Crystal record: Lu6ZnSnC2 (P4/mmm)

The starting structure is that of Mn3SnC (Pm-3m), with half of the Sn replaced by Zn and Mn replaced by Lu in one ordered arrangement.

Structure relaxed by PBEsol in the program VASP. Relaxed separately: the machine-learned potential PET-MAD-S 1.6.

Computing times, on virtual CPUs of a shared server
Method | k-points | One run
PBEsol (VASP) | 7×7×3 | 4.3 min on 1 CPU
PET-MAD-S 1.6 | n/a | under 1 s on 1 CPU
One run is the wall time to compute the 10-atom cell from scratch, at fixed geometry with those k-points, plus any analysis of its bands, orbitals and charges, which differs between methods.

The density of states is a broadened average over interpolated bands, and can be 20% or more from the value at the Fermi level itself. The formation energy's elemental references include diamond-cubic C.

The crystal is tetragonal, P4/mmm (No. 123), with a = 4.683 Å, c = 9.385 Å. Its sites are C 2h (1/2, 1/2, 0.252); Zn 1a (0, 0, 0); Sn 1b (0, 0, 1/2); Lu 1c (1/2, 1/2, 0), 4i (0, 1/2, 0.241), 1d (1/2, 1/2, 1/2).

At 0 K, PET-MAD-S 1.6 finds a vibration that is very soft or unstable.

Property | PBEsol | PET-MAD-S 1.6
Formation energy (eV/atom) | −0.566 | −0.647
Volume per atom (Å³) | 20.58 | 20.74
Bulk modulus (GPa) | n/a | 97
Density of states at E_F (states/eV per atom) | 0.38 | n/a

It has no band gap in PBEsol, and the states at the Fermi level are mainly Lu d.